Relaxed structures: ScAlN2

Biaxial strain was applied to ScAlN2 in the (0001) plane. Positive strain is tensile. The atoms and the rest of the lattice relaxed, so that the only stress is the imposed one.

ScAlN2 (P3m1), relaxed in LAK (VASP):
{"group": "P3m1", "cell": {"a": 3.331, "c": 5.263}, "sites": [["Al", "1a", 0, 0, 0.5034], ["N", "1a", 0, 0, 0.8602], ["N", "1c", "2/3", "1/3", 0.4049], ["Sc", "1c", "2/3", "1/3", 0.9916]]}

ScAlN2 (P3m1), -1.5% biaxial strain in the (0001) plane, relaxed in PBEsol (Quantum ESPRESSO):
{"group": "P3m1", "cell": {"a": 3.278, "c": 5.208}, "sites": [["Al", "1a", 0, 0, 0.5017], ["N", "1a", 0, 0, 0.8633], ["N", "1c", "2/3", "1/3", 0.403], ["Sc", "1c", "2/3", "1/3", 0.992]]}

ScAlN2 (P3m1), -1.5% biaxial strain in the (0001) plane, relaxed in LAK (VASP):
{"group": "P3m1", "cell": {"a": 3.282, "c": 5.33}, "sites": [["Al", "1a", 0, 0, 0.5047], ["N", "1a", 0, 0, 0.857], ["N", "1c", "2/3", "1/3", 0.4033], ["Sc", "1c", "2/3", "1/3", 0.995]]}

ScAlN2 (P3m1), -3% biaxial strain in the (0001) plane, relaxed in PBEsol (Quantum ESPRESSO):
{"group": "P3m1", "cell": {"a": 3.228, "c": 5.297}, "sites": [["Al", "1a", 0, 0, 0.5037], ["N", "1a", 0, 0, 0.8592], ["N", "1c", "2/3", "1/3", 0.4003], ["Sc", "1c", "2/3", "1/3", 0.9968]]}

ScAlN2 (P3m1), -3% biaxial strain in the (0001) plane, relaxed in LAK (VASP):
{"group": "P3m1", "cell": {"a": 3.232, "c": 5.404}, "sites": [["Al", "1a", 0, 0, 0.5059], ["N", "1a", 0, 0, 0.8536], ["N", "1c", "2/3", "1/3", 0.4013], ["Sc", "1c", "2/3", "1/3", 0.9992]]}

ScAlN2 (P3m1), -4.5% biaxial strain in the (0001) plane, relaxed in PBEsol (Quantum ESPRESSO):
{"group": "P3m1", "cell": {"a": 3.178, "c": 5.373}, "sites": [["Al", "1a", 0, 0, 0.5054], ["N", "1a", 0, 0, 0.8557], ["N", "1c", "2/3", "1/3", 0.3981], ["Sc", "1c", "2/3", "1/3", 0.0008]]}

ScAlN2 (P3m1), -4.5% biaxial strain in the (0001) plane, relaxed in PBE (VASP):
{"group": "P3m1", "cell": {"a": 3.19, "c": 5.443}, "sites": [["Al", "1a", 0, 0, 0.5062], ["N", "1a", 0, 0, 0.8536], ["N", "1c", "2/3", "1/3", 0.3984], ["Sc", "1c", "2/3", "1/3", 0.0017]]}

ScAlN2 (P3m1), -4.5% biaxial strain in the (0001) plane, relaxed in LAK (VASP):
{"group": "P3m1", "cell": {"a": 3.182, "c": 5.465}, "sites": [["Al", "1a", 0, 0, 0.507], ["N", "1a", 0, 0, 0.8507], ["N", "1c", "2/3", "1/3", 0.3997], ["Sc", "1c", "2/3", "1/3", 0.0025]]}

ScAlN2 (P3m1), -4.5% biaxial strain in the (0001) plane, other dimensions held, relaxed in PBEsol (Quantum ESPRESSO):
{"group": "P3m1", "cell": {"a": 3.178, "c": 5.101}, "sites": [["Al", "1a", 0, 0, 0.5005], ["N", "1a", 0, 0, 0.8612], ["N", "1c", "2/3", "1/3", 0.4032], ["Sc", "1c", "2/3", "1/3", 0.9952]]}

ScAlN2 (P3m1), -4.5% biaxial strain in the (0001) plane, other dimensions held, relaxed in PBE (VASP):
{"group": "P3m1", "cell": {"a": 3.19, "c": 5.209}, "sites": [["Al", "1a", 0, 0, 0.5025], ["N", "1a", 0, 0, 0.8577], ["N", "1c", "2/3", "1/3", 0.402], ["Sc", "1c", "2/3", "1/3", 0.9977]]}

ScAlN2 (P3m1), -4.5% biaxial strain in the (0001) plane, other dimensions held, relaxed in LAK (VASP):
{"group": "P3m1", "cell": {"a": 3.182, "c": 5.26}, "sites": [["Al", "1a", 0, 0, 0.5043], ["N", "1a", 0, 0, 0.8541], ["N", "1c", "2/3", "1/3", 0.4026], ["Sc", "1c", "2/3", "1/3", 0.9989]]}
